Relaxed structures: NaPdPS4

In NaPdPS4, a fraction x of the Pd atoms was replaced by Pt. Every composition used one cell of 14 atoms with 2 of these sites, and the atoms and the lattice relaxed.

NaPdPS4 (I4/mcm), relaxed in r2SCAN (our DFT code):
{"group": "I4/mcm", "cell": {"a": 7.35, "c": 12.362}, "sites": [["Na", "4a", 0, 0, 0.25], ["P", "4b", 0, 0.5, 0.25], ["Pd", "4d", 0, 0.5, 0], ["S", "16l", 0.1497, 0.3503, 0.3585]]}

NaPdPS4 (I4/mcm), relaxed in PBEsol (our DFT code):
{"group": "I4/mcm", "cell": {"a": 7.25, "c": 12.303}, "sites": [["Na", "4a", 0, 0, 0.25], ["P", "4b", 0, 0.5, 0.25], ["Pd", "4d", 0, 0.5, 0], ["S", "16l", 0.1515, 0.3485, 0.3598]]}

NaPdPS4 (I4/mcm), relaxed in SCAN+rVV10 (VASP):
{"group": "I4/mcm", "cell": {"a": 7.2, "c": 12.288}, "sites": [["Na", "4a", 0, 0, 0.25], ["P", "4b", 0, 0.5, 0.25], ["Pd", "4d", 0, 0.5, 0], ["S", "16l", 0.1521, 0.3479, 0.3587]]}

NaPdPS4 (I4/mcm), relaxed in r2SCAN+D3(BJ)-ATM (our DFT code):
{"group": "I4/mcm", "cell": {"a": 7.226, "c": 12.332}, "sites": [["Na", "4a", 0, 0, 0.25], ["P", "4b", 0, 0.5, 0.25], ["Pd", "4d", 0, 0.5, 0], ["S", "16l", 0.1522, 0.3478, 0.3587]]}

NaPdPS4 (I4/mcm), relaxed in HSE06 (our DFT code):
{"group": "I4/mcm", "cell": {"a": 7.473, "c": 12.306}, "sites": [["Na", "4a", 0, 0, 0.25], ["P", "4b", 0, 0.5, 0.25], ["Pd", "4d", 0, 0.5, 0], ["S", "16l", 0.1468, 0.3532, 0.3582]]}

NaPdPS4 (I4/mcm), relaxed in HSE12 (VASP):
{"group": "I4/mcm", "cell": {"a": 7.446, "c": 12.257}, "sites": [["Na", "4a", 0, 0, 0.25], ["P", "4b", 0, 0.5, 0.25], ["Pd", "4d", 0, 0.5, 0], ["S", "16l", 0.1467, 0.3533, 0.3578]]}

NaPdPS4 (I4/mcm), relaxed in optB88-vdW (CP2K):
{"group": "I4/mcm", "cell": {"a": 7.269, "c": 12.484}, "sites": [["Na", "4a", 0, 0, 0.25], ["P", "4b", 0, 0.5, 0.25], ["Pd", "4d", 0, 0.5, 0], ["S", "16l", 0.1535, 0.3465, 0.3584]]}

Na2PdPtP2S8 (Fmmm), relaxed in PBEsol (our DFT code):
{"group": "Fmmm", "cell": {"a": 10.222, "b": 10.243, "c": 12.357}, "sites": [["Na", "8f", 0.25, 0.25, 0.25], ["P", "8i", 0, 0, 0.2517], ["Pd", "4b", 0, 0, 0.5], ["Pt", "4a", 0, 0, 0], ["S", "16m", 0, 0.1519, 0.3604], ["S", "16n", 0.1507, 0, 0.14]]}

Na2PdPtP2S8 (Fmmm), relaxed in SCAN+rVV10 (VASP):
{"group": "Fmmm", "cell": {"a": 10.098, "b": 10.184, "c": 12.316}, "sites": [["Na", "8f", 0.25, 0.25, 0.25], ["P", "8i", 0, 0, 0.2515], ["Pd", "4b", 0, 0, 0.5], ["Pt", "4a", 0, 0, 0], ["S", "16m", 0, 0.1524, 0.3592], ["S", "16n", 0.1518, 0, 0.1402]]}

Na2PdPtP2S8 (Fmmm), relaxed in r2SCAN+D3(BJ)-ATM (our DFT code):
{"group": "Fmmm", "cell": {"a": 10.18, "b": 10.214, "c": 12.374}, "sites": [["Na", "8f", 0.25, 0.25, 0.25], ["P", "8i", 0, 0, 0.2516], ["Pd", "4b", 0, 0, 0.5], ["Pt", "4a", 0, 0, 0], ["S", "16m", 0, 0.1525, 0.3593], ["S", "16n", 0.1515, 0, 0.1408]]}

Na2PdPtP2S8 (Fmmm), relaxed in HSE06 (our DFT code):
{"group": "Fmmm", "cell": {"a": 10.52, "b": 10.571, "c": 12.351}, "sites": [["Na", "8f", 0.25, 0.25, 0.25], ["P", "8i", 0, 0, 0.2514], ["Pd", "4b", 0, 0, 0.5], ["Pt", "4a", 0, 0, 0], ["S", "16m", 0, 0.1469, 0.3588], ["S", "16n", 0.1463, 0, 0.1413]]}

Na2PdPtP2S8 (Fmmm), relaxed in HSE12 (VASP):
{"group": "Fmmm", "cell": {"a": 10.482, "b": 10.54, "c": 12.299}, "sites": [["Na", "8f", 0.25, 0.25, 0.25], ["P", "8i", 0, 0, 0.2514], ["Pd", "4b", 0, 0, 0.5], ["Pt", "4a", 0, 0, 0], ["S", "16m", 0, 0.1467, 0.3584], ["S", "16n", 0.1463, 0, 0.1417]]}

Na2PdPtP2S8 (Fmmm), relaxed in optB88-vdW (CP2K):
{"group": "Fmmm", "cell": {"a": 10.241, "b": 10.274, "c": 12.518}, "sites": [["Na", "8f", 0.25, 0.25, 0.25], ["P", "8i", 0, 0, 0.2515], ["Pd", "4b", 0, 0, 0.5], ["Pt", "4a", 0, 0, 0], ["S", "16m", 0, 0.1538, 0.3589], ["S", "16n", 0.1529, 0, 0.1408]]}

NaPtPS4 (I4/mcm), relaxed in PBEsol (our DFT code):
{"group": "I4/mcm", "cell": {"a": 7.22, "c": 12.412}, "sites": [["Na", "4a", 0, 0, 0.25], ["P", "4b", 0, 0.5, 0.25], ["Pt", "4d", 0, 0.5, 0], ["S", "16l", 0.1511, 0.3489, 0.3606]]}

NaPtPS4 (I4/mcm), relaxed in r2SCAN+D3(BJ)-ATM (our DFT code):
{"group": "I4/mcm", "cell": {"a": 7.193, "c": 12.419}, "sites": [["Na", "4a", 0, 0, 0.25], ["P", "4b", 0, 0.5, 0.25], ["Pt", "4d", 0, 0.5, 0], ["S", "16l", 0.1518, 0.3482, 0.3598]]}

NaPtPS4 (I4/mcm), relaxed in HSE06 (our DFT code):
{"group": "I4/mcm", "cell": {"a": 7.442, "c": 12.396}, "sites": [["Na", "4a", 0, 0, 0.25], ["P", "4b", 0, 0.5, 0.25], ["Pt", "4d", 0, 0.5, 0], ["S", "16l", 0.1464, 0.3536, 0.3593]]}

NaPtPS4 (I4/mcm), relaxed in HSE12 (VASP):
{"group": "I4/mcm", "cell": {"a": 7.419, "c": 12.342}, "sites": [["Na", "4a", 0, 0, 0.25], ["P", "4b", 0, 0.5, 0.25], ["Pt", "4d", 0, 0.5, 0], ["S", "16l", 0.1463, 0.3537, 0.3588]]}

NaPtPS4 (I4/mcm), relaxed in optB88-vdW (CP2K):
{"group": "I4/mcm", "cell": {"a": 7.24, "c": 12.557}, "sites": [["Na", "4a", 0, 0, 0.25], ["P", "4b", 0, 0.5, 0.25], ["Pt", "4d", 0, 0.5, 0], ["S", "16l", 0.1532, 0.3468, 0.3596]]}
